Relaxed structures: AgInZrSe3

In AgInZrSe3, every Ag atom was replaced by Li, Na or Cu. Each began in the structure of AgInZrSe3, and the atoms and the lattice relaxed within its symmetry.

AgInZrSe3 (P21/m), relaxed in r2SCAN+rVV10 (our DFT code):
{"group": "P2_1/m", "cell": {"a": 8.446, "b": 3.918, "c": 9.428, "beta": 107.01}, "sites": [["Ag", "2e", 0.0715, 0.75, 0.1064], ["In", "2e", 0.2279, 0.75, 0.7666], ["Se", "2e", 0.1136, 0.75, 0.3893], ["Se", "2e", 0.2636, 0.25, 0.0491], ["Se", "2e", 0.4548, 0.25, 0.6455], ["Zr", "2e", 0.3137, 0.25, 0.3406]]}

AgInZrSe3 (P21/m), relaxed in SCAN+rVV10 (VASP):
{"group": "P2_1/m", "cell": {"a": 8.439, "b": 3.929, "c": 9.491, "beta": 107.69}, "sites": [["Ag", "2e", 0.0734, 0.75, 0.1063], ["In", "2e", 0.2338, 0.75, 0.7682], ["Se", "2e", 0.1107, 0.75, 0.3859], ["Se", "2e", 0.2627, 0.25, 0.0501], ["Se", "2e", 0.456, 0.25, 0.6434], ["Zr", "2e", 0.3108, 0.25, 0.3394]]}

AgInZrSe3 (P21/m), relaxed in r2SCAN0 (our DFT code):
{"group": "P2_1/m", "cell": {"a": 8.642, "b": 3.944, "c": 9.501, "beta": 107.46}, "sites": [["Ag", "2e", 0.07, 0.75, 0.107], ["In", "2e", 0.2332, 0.75, 0.7672], ["Se", "2e", 0.1221, 0.75, 0.3903], ["Se", "2e", 0.257, 0.25, 0.0539], ["Se", "2e", 0.4602, 0.25, 0.6449], ["Zr", "2e", 0.3141, 0.25, 0.3423]]}

AgInZrSe3 (P21/m), relaxed in HSE06 (our DFT code):
{"group": "P2_1/m", "cell": {"a": 8.67, "b": 3.938, "c": 9.526, "beta": 107.79}, "sites": [["Ag", "2e", 0.0717, 0.75, 0.1085], ["In", "2e", 0.2285, 0.75, 0.7655], ["Se", "2e", 0.1228, 0.75, 0.3912], ["Se", "2e", 0.2565, 0.25, 0.0526], ["Se", "2e", 0.4601, 0.25, 0.6448], ["Zr", "2e", 0.3149, 0.25, 0.3416]]}

AgInZrSe3 (P21/m), relaxed in optB88-vdW (CP2K):
{"group": "P2_1/m", "cell": {"a": 8.416, "b": 3.962, "c": 9.757, "beta": 107.84}, "sites": [["Ag", "2e", 0.0713, 0.75, 0.1073], ["In", "2e", 0.239, 0.75, 0.7759], ["Se", "2e", 0.1062, 0.75, 0.3842], ["Se", "2e", 0.271, 0.25, 0.0572], ["Se", "2e", 0.4534, 0.25, 0.6386], ["Zr", "2e", 0.3099, 0.25, 0.3398]]}

LiInZrSe3 (P21/m), relaxed in PBEsol (our DFT code):
{"group": "P2_1/m", "cell": {"a": 8.565, "b": 3.849, "c": 9.004, "beta": 106.08}, "sites": [["In", "2e", 0.202, 0.75, 0.7552], ["Li", "2e", 0.0742, 0.75, 0.1035], ["Se", "2e", 0.1241, 0.75, 0.3869], ["Se", "2e", 0.2277, 0.25, 0.0423], ["Se", "2e", 0.4515, 0.25, 0.6604], ["Zr", "2e", 0.3262, 0.25, 0.3447]]}

LiInZrSe3 (P21/m), relaxed in r2SCAN+rVV10 (our DFT code):
{"group": "P2_1/m", "cell": {"a": 8.65, "b": 3.912, "c": 9.089, "beta": 106.01}, "sites": [["In", "2e", 0.2113, 0.75, 0.757], ["Li", "2e", 0.0736, 0.75, 0.1026], ["Se", "2e", 0.125, 0.75, 0.3851], ["Se", "2e", 0.225, 0.25, 0.0451], ["Se", "2e", 0.4554, 0.25, 0.6591], ["Zr", "2e", 0.3231, 0.25, 0.3444]]}

LiInZrSe3 (P21/m), relaxed in r2SCAN0 (our DFT code):
{"group": "P2_1/m", "cell": {"a": 8.841, "b": 3.926, "c": 9.189, "beta": 107.01}, "sites": [["In", "2e", 0.216, 0.75, 0.7572], ["Li", "2e", 0.073, 0.75, 0.1028], ["Se", "2e", 0.1308, 0.75, 0.3841], ["Se", "2e", 0.2204, 0.25, 0.049], ["Se", "2e", 0.4614, 0.25, 0.6571], ["Zr", "2e", 0.3223, 0.25, 0.3446]]}

LiInZrSe3 (P21/m), relaxed in HSE06 (our DFT code):
{"group": "P2_1/m", "cell": {"a": 8.86, "b": 3.918, "c": 9.206, "beta": 107.36}, "sites": [["In", "2e", 0.2118, 0.75, 0.7578], ["Li", "2e", 0.074, 0.75, 0.1026], ["Se", "2e", 0.1311, 0.75, 0.3836], ["Se", "2e", 0.2209, 0.25, 0.0475], ["Se", "2e", 0.4607, 0.25, 0.6571], ["Zr", "2e", 0.3236, 0.25, 0.3445]]}

NaInZrSe3 (P21/m), relaxed in PBEsol (our DFT code):
{"group": "P2_1/m", "cell": {"a": 7.716, "b": 3.854, "c": 9.908, "beta": 95.27}, "sites": [["In", "2e", 0.0604, 0.75, 0.659], ["Na", "2e", 0.2481, 0.25, 0.9879], ["Se", "2e", 0.115, 0.75, 0.1803], ["Se", "2e", 0.2985, 0.25, 0.4855], ["Se", "2e", 0.4285, 0.75, 0.8109], ["Zr", "2e", 0.4155, 0.75, 0.3253]]}

NaInZrSe3 (P21/m), relaxed in r2SCAN+rVV10 (our DFT code):
{"group": "P2_1/m", "cell": {"a": 7.818, "b": 3.898, "c": 9.905, "beta": 95.39}, "sites": [["In", "2e", 0.0513, 0.75, 0.6597], ["Na", "2e", 0.2478, 0.25, 0.9849], ["Se", "2e", 0.1184, 0.75, 0.1752], ["Se", "2e", 0.3047, 0.25, 0.4822], ["Se", "2e", 0.43, 0.75, 0.8148], ["Zr", "2e", 0.4162, 0.75, 0.3205]]}

NaInZrSe3 (P21/m), relaxed in r2SCAN0 (our DFT code):
{"group": "P2_1/m", "cell": {"a": 8.116, "b": 3.901, "c": 9.946, "beta": 95.61}, "sites": [["In", "2e", 0.024, 0.75, 0.6598], ["Na", "2e", 0.2593, 0.25, 0.9837], ["Se", "2e", 0.1336, 0.75, 0.173], ["Se", "2e", 0.3144, 0.25, 0.4797], ["Se", "2e", 0.4342, 0.75, 0.8126], ["Zr", "2e", 0.4188, 0.75, 0.3189]]}

NaInZrSe3 (P21/m), relaxed in HSE06 (our DFT code):
{"group": "P2_1/m", "cell": {"a": 8.004, "b": 3.905, "c": 10.029, "beta": 95.33}, "sites": [["In", "2e", 0.0382, 0.75, 0.6574], ["Na", "2e", 0.2577, 0.25, 0.9879], ["Se", "2e", 0.1292, 0.75, 0.1769], ["Se", "2e", 0.3116, 0.25, 0.4807], ["Se", "2e", 0.4303, 0.75, 0.81], ["Zr", "2e", 0.4174, 0.75, 0.3209]]}

CuInZrSe3 (P21/m), relaxed in PBEsol (our DFT code):
{"group": "P2_1/m", "cell": {"a": 8.562, "b": 3.783, "c": 9.103, "beta": 109.9}, "sites": [["Cu", "2e", 0.0822, 0.75, 0.1001], ["In", "2e", 0.212, 0.75, 0.7478], ["Se", "2e", 0.1063, 0.75, 0.372], ["Se", "2e", 0.2245, 0.25, 0.0296], ["Se", "2e", 0.4577, 0.25, 0.6556], ["Zr", "2e", 0.3131, 0.25, 0.335]]}

CuInZrSe3 (P21/m), relaxed in r2SCAN+rVV10 (our DFT code):
{"group": "P2_1/m", "cell": {"a": 8.609, "b": 3.839, "c": 9.194, "beta": 109.72}, "sites": [["Cu", "2e", 0.0812, 0.75, 0.0991], ["In", "2e", 0.2184, 0.75, 0.7521], ["Se", "2e", 0.1068, 0.75, 0.37], ["Se", "2e", 0.2242, 0.25, 0.033], ["Se", "2e", 0.4599, 0.25, 0.6543], ["Zr", "2e", 0.3114, 0.25, 0.3354]]}

CuInZrSe3 (P21/m), relaxed in SCAN+rVV10 (VASP):
{"group": "P2_1/m", "cell": {"a": 8.637, "b": 3.838, "c": 9.231, "beta": 110.09}, "sites": [["Cu", "2e", 0.081, 0.75, 0.1012], ["In", "2e", 0.2207, 0.75, 0.755], ["Se", "2e", 0.1065, 0.75, 0.3698], ["Se", "2e", 0.2222, 0.25, 0.0341], ["Se", "2e", 0.4615, 0.25, 0.6537], ["Zr", "2e", 0.3101, 0.25, 0.3352]]}

CuInZrSe3 (P21/m), relaxed in r2SCAN0 (our DFT code):
{"group": "P2_1/m", "cell": {"a": 8.768, "b": 3.867, "c": 9.307, "beta": 110.29}, "sites": [["Cu", "2e", 0.0808, 0.75, 0.0989], ["In", "2e", 0.2169, 0.75, 0.7563], ["Se", "2e", 0.1149, 0.75, 0.37], ["Se", "2e", 0.2223, 0.25, 0.0377], ["Se", "2e", 0.4641, 0.25, 0.6523], ["Zr", "2e", 0.313, 0.25, 0.3365]]}

CuInZrSe3 (P21/m), relaxed in HSE06 (our DFT code):
{"group": "P2_1/m", "cell": {"a": 8.775, "b": 3.864, "c": 9.338, "beta": 110.43}, "sites": [["Cu", "2e", 0.0816, 0.75, 0.0999], ["In", "2e", 0.2146, 0.75, 0.7542], ["Se", "2e", 0.1153, 0.75, 0.3709], ["Se", "2e", 0.2234, 0.25, 0.0372], ["Se", "2e", 0.463, 0.25, 0.6516], ["Zr", "2e", 0.3136, 0.25, 0.3359]]}

CuInZrSe3 (P21/m), relaxed in optB88-vdW (CP2K):
{"group": "P2_1/m", "cell": {"a": 8.685, "b": 3.895, "c": 9.405, "beta": 110.38}, "sites": [["Cu", "2e", 0.0845, 0.75, 0.0989], ["In", "2e", 0.2248, 0.75, 0.7543], ["Se", "2e", 0.1056, 0.75, 0.3684], ["Se", "2e", 0.2301, 0.25, 0.0358], ["Se", "2e", 0.4611, 0.25, 0.6501], ["Zr", "2e", 0.3089, 0.25, 0.3343]]}

NaInZrSe3 (P21/m), held on the lattice of AgInZrSe3, relaxed in r2SCAN (our DFT code):
{"group": "P2_1/m", "cell": {"a": 8.603, "b": 3.943, "c": 9.495, "beta": 107.31}, "sites": [["In", "2e", 0.2366, 0.75, 0.7477], ["Na", "2e", 0.0464, 0.75, 0.1142], ["Se", "2e", 0.1301, 0.75, 0.407], ["Se", "2e", 0.2591, 0.25, 0.0725], ["Se", "2e", 0.4574, 0.25, 0.6508], ["Zr", "2e", 0.321, 0.25, 0.3524]]}

NaInZrSe3 (P21/m), held on the lattice of AgInZrSe3, relaxed in PBEsol (our DFT code):
{"group": "P2_1/m", "cell": {"a": 8.409, "b": 3.858, "c": 9.325, "beta": 107.49}, "sites": [["In", "2e", 0.2391, 0.75, 0.7753], ["Na", "2e", 0.0558, 0.75, 0.1096], ["Se", "2e", 0.1244, 0.75, 0.4059], ["Se", "2e", 0.2728, 0.25, 0.0621], ["Se", "2e", 0.4535, 0.25, 0.6542], ["Zr", "2e", 0.3233, 0.25, 0.3562]]}

NaInZrSe3 (P21/m), held on the lattice of AgInZrSe3, relaxed in r2SCAN+rVV10 (our DFT code):
{"group": "P2_1/m", "cell": {"a": 8.449, "b": 3.918, "c": 9.425, "beta": 106.99}, "sites": [["In", "2e", 0.2392, 0.75, 0.7631], ["Na", "2e", 0.0514, 0.75, 0.1097], ["Se", "2e", 0.1247, 0.75, 0.4035], ["Se", "2e", 0.2673, 0.25, 0.0672], ["Se", "2e", 0.4536, 0.25, 0.6506], ["Zr", "2e", 0.3205, 0.25, 0.3525]]}

NaInZrSe3 (P21/m), held on the lattice of AgInZrSe3, relaxed in r2SCAN0 (our DFT code):
{"group": "P2_1/m", "cell": {"a": 8.647, "b": 3.943, "c": 9.492, "beta": 107.42}, "sites": [["In", "2e", 0.242, 0.75, 0.7455], ["Na", "2e", 0.0424, 0.75, 0.1167], ["Se", "2e", 0.1321, 0.75, 0.4097], ["Se", "2e", 0.2549, 0.25, 0.0773], ["Se", "2e", 0.4612, 0.25, 0.6507], ["Zr", "2e", 0.3193, 0.25, 0.3541]]}

NaInZrSe3 (P21/m), held on the lattice of AgInZrSe3, relaxed in HSE06 (our DFT code):
{"group": "P2_1/m", "cell": {"a": 8.674, "b": 3.938, "c": 9.523, "beta": 107.79}, "sites": [["In", "2e", 0.2412, 0.75, 0.7504], ["Na", "2e", 0.0461, 0.75, 0.1145], ["Se", "2e", 0.132, 0.75, 0.4078], ["Se", "2e", 0.2584, 0.25, 0.0746], ["Se", "2e", 0.4609, 0.25, 0.6499], ["Zr", "2e", 0.3202, 0.25, 0.3536]]}
